Relaxed structures: Ta15PbW16

A second Pb atom was put on Ta sites at different distances from the first, in Pb-doped TaW. All runs used one cell of 32 atoms, in which the atoms and the lattice relaxed.

Ta15PbW16 (I4mm), relaxed in r2SCAN:
{"group": "I4mm", "cell": {"a": 9.089, "c": 13.172}, "sites": [["Pb", "2a", 0, 0, 0.9418], ["Ta", "2a", 0, 0, 0.4405], ["Ta", "4b", 0, 0.5, 0.4402], ["Ta", "8c", 0.2498, 0.2498, 0.9411], ["Ta", "8d", 0, 0.2506, 0.3097], ["Ta", "8d", 0, 0.2516, 0.8063], ["W", "2a", 0, 0, 0.1842], ["W", "2a", 0, 0, 0.6805], ["W", "4b", 0, 0.5, 0.1838], ["W", "8c", 0.2494, 0.2494, 0.6842], ["W", "8d", 0, 0.2497, 0.5651], ["W", "8d", 0, 0.2545, 0.0698]]}

Ta15PbW16 (I4mm), relaxed in PBEsol:
{"group": "I4mm", "cell": {"a": 9.046, "c": 13.063}, "sites": [["Pb", "2a", 0, 0, 0.9415], ["Ta", "2a", 0, 0, 0.4401], ["Ta", "4b", 0, 0.5, 0.4399], ["Ta", "8c", 0.2495, 0.2495, 0.9407], ["Ta", "8d", 0, 0.2504, 0.3102], ["Ta", "8d", 0, 0.2521, 0.8065], ["W", "2a", 0, 0, 0.185], ["W", "2a", 0, 0, 0.6809], ["W", "4b", 0, 0.5, 0.1843], ["W", "8c", 0.2495, 0.2495, 0.6846], ["W", "8d", 0, 0.2496, 0.5645], ["W", "8d", 0, 0.2548, 0.0695]]}

Ta7PbW8 (C2/m), close pair, relaxed in r2SCAN:
{"group": "C2/m", "cell": {"a": 16.044, "b": 9.098, "c": 9.121, "beta": 124.29}, "sites": [["Pb", "4i", 0.0709, 0, 0.2033], ["Ta", "4i", 0.0639, 0.5, 0.1884], ["Ta", "4i", 0.0649, 0.5, 0.6893], ["Ta", "4i", 0.0694, 0, 0.6917], ["Ta", "8j", 0.0659, 0.2493, 0.4414], ["Ta", "8j", 0.0688, 0.2506, 0.9437], ["W", "4i", 0.1888, 0.5, 0.5632], ["W", "4i", 0.1896, 0.5, 0.0642], ["W", "4i", 0.1957, 0, 0.5761], ["W", "4i", 0.1982, 0, 0.0703], ["W", "8j", 0.1895, 0.2503, 0.8156], ["W", "8j", 0.1938, 0.2541, 0.3168]]}

Ta7PbW8 (C2/m), close pair, relaxed in PBEsol:
{"group": "C2/m", "cell": {"a": 15.948, "b": 9.05, "c": 9.071, "beta": 124.33}, "sites": [["Pb", "4i", 0.0706, 0, 0.2023], ["Ta", "4i", 0.0636, 0.5, 0.1881], ["Ta", "4i", 0.0645, 0.5, 0.6889], ["Ta", "4i", 0.0692, 0, 0.6916], ["Ta", "8j", 0.0655, 0.2491, 0.441], ["Ta", "8j", 0.0687, 0.2508, 0.9437], ["W", "4i", 0.1882, 0.5, 0.5624], ["W", "4i", 0.1892, 0.5, 0.0639], ["W", "4i", 0.1954, 0, 0.5757], ["W", "4i", 0.1981, 0, 0.0699], ["W", "8j", 0.1892, 0.2504, 0.8153], ["W", "8j", 0.1937, 0.2545, 0.3169]]}

Ta7PbW8 (Amm2), middle pair, relaxed in r2SCAN:
{"group": "Amm2", "cell": {"a": 4.554, "b": 9.106, "c": 13.245}, "sites": [["Pb", "2b", 0.5, 0, 0.1907], ["Ta", "2a", 0, 0, 0.0519], ["Ta", "2a", 0, 0, 0.5605], ["Ta", "2b", 0.5, 0, 0.6903], ["Ta", "4d", 0, 0.2475, 0.1914], ["Ta", "4e", 0.5, 0.248, 0.5568], ["W", "2a", 0, 0, 0.3242], ["W", "2a", 0, 0, 0.8137], ["W", "2b", 0.5, 0, 0.4337], ["W", "2b", 0.5, 0, 0.9314], ["W", "4d", 0, 0.2491, 0.9346], ["W", "4e", 0.5, 0.2452, 0.819]]}

Ta7PbW8 (Amm2), middle pair, relaxed in PBEsol:
{"group": "Amm2", "cell": {"a": 4.526, "b": 9.054, "c": 13.169}, "sites": [["Pb", "2b", 0.5, 0, 0.1907], ["Ta", "2a", 0, 0, 0.0516], ["Ta", "2a", 0, 0, 0.5611], ["Ta", "2b", 0.5, 0, 0.69], ["Ta", "4d", 0, 0.2469, 0.191], ["Ta", "4e", 0.5, 0.2479, 0.557], ["W", "2a", 0, 0, 0.3246], ["W", "2a", 0, 0, 0.813], ["W", "2b", 0.5, 0, 0.4348], ["W", "2b", 0.5, 0, 0.9312], ["W", "4d", 0, 0.2492, 0.9348], ["W", "4e", 0.5, 0.2451, 0.8187]]}

Ta7PbW8 (C2/m), far pair, relaxed in r2SCAN:
{"group": "C2/m", "cell": {"a": 16.069, "b": 9.096, "c": 9.116, "beta": 124.39}, "sites": [["Pb", "4i", 0.185, 0.5, 0.0612], ["Ta", "4i", 0.1816, 0, 0.06], ["Ta", "4i", 0.1823, 0, 0.557], ["Ta", "4i", 0.1849, 0.5, 0.5589], ["Ta", "8j", 0.1802, 0.2538, 0.8043], ["Ta", "8j", 0.1843, 0.2497, 0.3092], ["W", "4i", 0.0549, 0.5, 0.1859], ["W", "4i", 0.0562, 0.5, 0.679], ["W", "4i", 0.0566, 0, 0.681], ["W", "4i", 0.0598, 0, 0.1849], ["W", "8j", 0.0554, 0.2445, 0.9287], ["W", "8j", 0.06, 0.249, 0.4358]]}

Ta7PbW8 (C2/m), far pair, relaxed in PBEsol:
{"group": "C2/m", "cell": {"a": 15.965, "b": 9.049, "c": 9.068, "beta": 124.43}, "sites": [["Pb", "4i", 0.1851, 0, 0.0614], ["Ta", "4i", 0.1819, 0.5, 0.0603], ["Ta", "4i", 0.1824, 0.5, 0.5566], ["Ta", "4i", 0.1853, 0, 0.5596], ["Ta", "8j", 0.1803, 0.2458, 0.8045], ["Ta", "8j", 0.1848, 0.2501, 0.3096], ["W", "4i", 0.0555, 0, 0.1867], ["W", "4i", 0.0564, 0, 0.6787], ["W", "4i", 0.0569, 0.5, 0.6814], ["W", "4i", 0.0602, 0.5, 0.1853], ["W", "8j", 0.0554, 0.2558, 0.9287], ["W", "8j", 0.0603, 0.251, 0.4359]]}
